Zr2WAu (Fm-3m)

Zr2WAu was derived from Ti2MoAu (Fm-3m) by replacing Ti by Zr, then replacing Mo by W.

r2SCAN: meta-GGA DFT (our DFT code), gave the structure
HSE06: hybrid DFT (our DFT code), relaxed for itself
PBEsol: plane-wave DFT (our DFT code), relaxed for itself
BLYP+SOC: plane-wave DFT (VASP), at the r2SCAN geometry

Computing times, on virtual CPUs of a shared Intel Xeon server
Method | k-points | One run
r2SCAN (our DFT code) | 9×9×9 | 51 s on 1 CPU
r2SCAN (VASP) | 9×9×9 | not given
PBEsol (our DFT code) | 9×9×9 | 32 s on 1 CPU
BLYP+SOC (VASP) | 9×9×9 | not given
SCAN (GPAW) | 9×9×9 | not given
MS-B86bl (VASP) | 9×9×9 | not given
HSE06 (our DFT code) | 7×7×7 | 90 s on 2 CPUs
HSE12s (our DFT code) | 7×7×7 | 92 s on 2 CPUs
RPA@r2SCAN (VASP) | n/a | not given
One run is the wall time to compute the 4-atom cell from scratch, at fixed geometry with those k-points, plus any analysis of its bands, orbitals and charges, which differs between methods. The RPA's time for a cell covers about twenty starts of its program, on the primitive cell and several k-meshes, which count as one run.

HSE06 tends to make a metal's bands too wide and its moments too large, so a GGA is often nearer to measurement. The density of states is a broadened average over interpolated bands, and can be 20% or more from the value at the Fermi level itself.

The crystal is cubic (Fm-3m). Its primitive cell in fractional coordinates:
a, b, c = 4.764, 4.764, 4.764 Å; α, β, γ = 60°, 60°, 60°
Zr 0.25 0.25 0.25
Zr 0.75 0.75 0.75
W 0 0 0
Au 0.5 0.5 0.5

Property | Method and value
Formation energy (eV/atom) | r2SCAN gives −0.148, HSE06 gives −0.091, PBEsol gives −0.176
Volume per atom (Å³) | r2SCAN gives 19.11, HSE06 gives 19.00, PBEsol gives 18.60
Bulk modulus (GPa) | HSE06 gives 164, PBEsol gives 169
Density of states at E_F (states/eV per atom) | r2SCAN gives 0.75, HSE06 gives 0.76, PBEsol gives 0.77, BLYP+SOC gives 0.82
Shear modulus (GPa) | HSE06 gives 57, PBEsol gives 56
Debye temperature from elasticity (K) | HSE06 gives 271, PBEsol gives 268
Highest phonon at Γ (cm⁻¹) | r2SCAN gives 198, HSE06 gives 201, PBEsol gives 199

It has no band gap in r2SCAN, and the states at the Fermi level are mainly Zr d and W d. It has none in HSE06 or HSE12s either. The force field EAM disagrees on the shear modulus, giving 26 GPa.

At 0 K, r2SCAN finds no imaginary vibration at the zone centre. The RPA's numerical error is about 5 meV per atom in a crystal with a clear gap and 15 in one without, or at times three times that, so it doesn't resolve smaller differences. In RPA@r2SCAN (VASP), at the r2SCAN geometry, this crystal's formation energy from the elements is −0.116 eV/atom.